Relaxed structures: MoTe2

A second layer was laid on a sheet of MoTe2, in different stackings. The atoms and the in-plane lattice relaxed, and the threefold axis kept the layers from sliding.

A sheet of MoTe2, relaxed in rev-vdW-DF2 (Quantum ESPRESSO):
3
Lattice="0 3.5387 0 -3.0646 -1.7694 0 0 0 16.6341" pbc="T T F"
Te -1.022 1.769 6.505
Mo -2.043 0 8.317
Te -1.022 1.769 10.129

A sheet of MoTe2, two layers, parallel, Te over Te, relaxed in rev-vdW-DF2 (Quantum ESPRESSO):
6
Lattice="0 3.5388 0 -3.0647 -1.7694 0 0 0 23.923" pbc="T T F"
Te -2.043 0 6.233
Mo 0 0 8.044
Te -2.043 0 9.858
Te -2.043 0 14.065
Mo 0 0 15.879
Te -2.043 0 17.69

A sheet of MoTe2, two layers, parallel, Te over a hollow, relaxed in rev-vdW-DF2 (Quantum ESPRESSO):
6
Lattice="0 3.5436 0 -3.0688 -1.7718 0 0 0 23.223" pbc="T T F"
Te -2.046 0 6.246
Mo 0 0 8.056
Te -2.046 0 9.867
Te -1.023 1.772 13.355
Mo -2.046 0 15.168
Te -1.023 1.772 16.977

A sheet of MoTe2, two layers, turned 180°, Te over Mo, relaxed in rev-vdW-DF2 (Quantum ESPRESSO):
6
Lattice="0 3.5411 0 -3.0667 -1.7705 0 0 0 23.223" pbc="T T F"
Te -2.044 0 6.259
Mo 0 0 8.069
Te -2.044 0 9.883
Te 0 0 13.34
Mo -2.044 0 15.154
Te 0 0 16.964

A sheet of MoTe2, two layers, turned 180°, Te over Te, relaxed in rev-vdW-DF2 (Quantum ESPRESSO):
6
Lattice="0 3.5387 0 -3.0646 -1.7693 0 0 0 23.923" pbc="T T F"
Te -2.043 0 6.25
Mo 0 0 8.061
Te -2.043 0 9.876
Te -2.043 0 14.047
Mo -1.022 1.769 15.862
Te -2.043 0 17.673
